Nb2AsPO10 (P-4m2)

Nb2AsPO10 was derived from NbPO5 (P4/n) by replacing 50% of the P by As in an ordered pattern.

How was it computed?
PBE: plane-wave DFT (VASP), gave the structure
HSE06@PBE: hybrid DFT (GPAW), at the PBE geometry
MACE-MPA-0: machine-learned potential, relaxed for itself

Computing times, on virtual CPUs of a shared server
Method | k-points | One run
PBE (VASP) | 4×4×6 | not given
r2SCAN (GPAW) | 4×4×6 | 5.7 min on 8 CPUs
HSE06@PBE (GPAW) | 2×2×3 | 91 s on 4 CPUs
MACE-MPA-0 | n/a | under 1 s on 1 CPU
One run is the wall time to compute the 14-atom cell from scratch, at fixed geometry with those k-points, plus any analysis of its bands, orbitals and charges, which differs between methods.

The HSE06@PBE k-mesh misses a band edge, which was reached by a step of 0.15 eV along the PBE bands. The formation energy's elemental references include orthorhombic P.

Where are the atoms?
data_Nb2AsPO10
_symmetry_space_group_name_H-M 'P-4m2'
_symmetry_Int_Tables_number 115
_cell_length_a 6.615
_cell_length_b 6.615
_cell_length_c 4.184
_cell_angle_alpha 90
_cell_angle_beta 90
_cell_angle_gamma 90
loop_
_atom_site_label
_atom_site_fract_x
_atom_site_fract_y
_atom_site_fract_z
O1 0 0.5 0.2066
O2 0.1954 0 0.2936
O3 0.5 0.2951 0.2597
As1 0.5 0.5 0.5
P1 0 0 0.5
Nb1 0.5 0 0.2158

What is known of its stability?
At 0 K, PBE finds it unstable, with imaginary vibration at the zone centre (down to 48i cm⁻¹).

What does the calculation predict?
Band gap (eV): PBE gives 3.23, HSE06@PBE gives 5.24
Formation energy (eV/atom): PBE gives −2.206, MACE-MPA-0 gives −2.307
Volume per atom (Å³): PBE gives 13.08, MACE-MPA-0 gives 13.34
Mean static permittivity: PBE gives 13.3
Bulk modulus (GPa): PBE gives 80, MACE-MPA-0 gives 87
Harmonic-mean electron mass (m_e): PBE gives 1.496

In PBE the gap is indirect; the valence edge is mainly O p; the conduction edge is mainly Nb d. RPBE in the program GPAW has no result, as it relaxes the crystal to another structure.